Relaxed structures: Ag2F

In Ag2F, a fraction x of the F atoms was replaced by O. Every composition used one cell of 12 atoms with 4 of these sites, and the atoms and the lattice relaxed.

Ag2F (P-3m1), relaxed in BLYP (SIESTA):
{"group": "P-3m1", "cell": {"a": 3.156, "c": 5.694}, "sites": [["Ag", "2d", "1/3", "2/3", 0.6947], ["F", "1a", 0, 0, 0]]}

Ag8OF3 (P-3m1), relaxed in PBEsol (VASP):
{"group": "P-3m1", "cell": {"a": 5.981, "c": 5.496}, "sites": [["Ag", "2d", "1/3", "2/3", 0.3209], ["Ag", "6i", 0.1612, 0.3225, 0.704], ["F", "3e", 0, 0.5, 0], ["O", "1a", 0, 0, 0]]}

Ag8OF3 (P-3m1), relaxed in BLYP (SIESTA):
{"group": "P-3m1", "cell": {"a": 6.443, "c": 5.432}, "sites": [["Ag", "2d", "1/3", "2/3", 0.318], ["Ag", "6i", 0.1599, 0.3199, 0.7078], ["F", "3e", 0, 0.5, 0], ["O", "1a", 0, 0, 0]]}

Ag4OF (P2/m), relaxed in r2SCAN (VASP):
{"group": "P2/m", "cell": {"a": 5.272, "b": 3.072, "c": 5.39, "beta": 90.34}, "sites": [["Ag", "2m", 0.307, 0, 0.3219], ["Ag", "2n", 0.2853, 0.5, 0.8447], ["F", "1f", 0, 0.5, 0.5], ["O", "1a", 0, 0, 0]]}

Ag4OF (P2/m), relaxed in PBEsol (VASP):
{"group": "P2/m", "cell": {"a": 5.284, "b": 3.003, "c": 5.304, "beta": 90.2}, "sites": [["Ag", "2m", 0.3228, 0, 0.3094], ["Ag", "2n", 0.1553, 0.5, 0.7137], ["F", "1e", 0.5, 0.5, 0], ["O", "1a", 0, 0, 0]]}

Ag4OF (P2/m), relaxed in BLYP (SIESTA):
{"group": "P2/m", "cell": {"a": 5.246, "b": 3.228, "c": 5.707, "beta": 90.73}, "sites": [["Ag", "2m", 0.3049, 0, 0.3204], ["Ag", "2n", 0.2821, 0.5, 0.8464], ["F", "1f", 0, 0.5, 0.5], ["O", "1a", 0, 0, 0]]}

Ag8O3F (P-3m1), relaxed in PBEsol (VASP):
{"group": "P-3m1", "cell": {"a": 6.102, "c": 5.152}, "sites": [["Ag", "2d", "1/3", "2/3", 0.2772], ["Ag", "6i", 0.1718, 0.3436, 0.7004], ["F", "1a", 0, 0, 0], ["O", "3e", 0, 0.5, 0]]}

Ag8O3F (P-3m1), relaxed in BLYP (SIESTA):
{"group": "P-3m1", "cell": {"a": 6.579, "c": 5.099}, "sites": [["Ag", "2d", "1/3", "2/3", 0.2729], ["Ag", "6i", 0.1729, 0.3457, 0.7058], ["F", "1a", 0, 0, 0], ["O", "3e", 0, 0.5, 0]]}

Ag2O (P-3m1), relaxed in BLYP (SIESTA):
{"group": "P-3m1", "cell": {"a": 3.339, "c": 4.898}, "sites": [["Ag", "2d", "1/3", "2/3", 0.7153], ["O", "1a", 0, 0, 0]]}
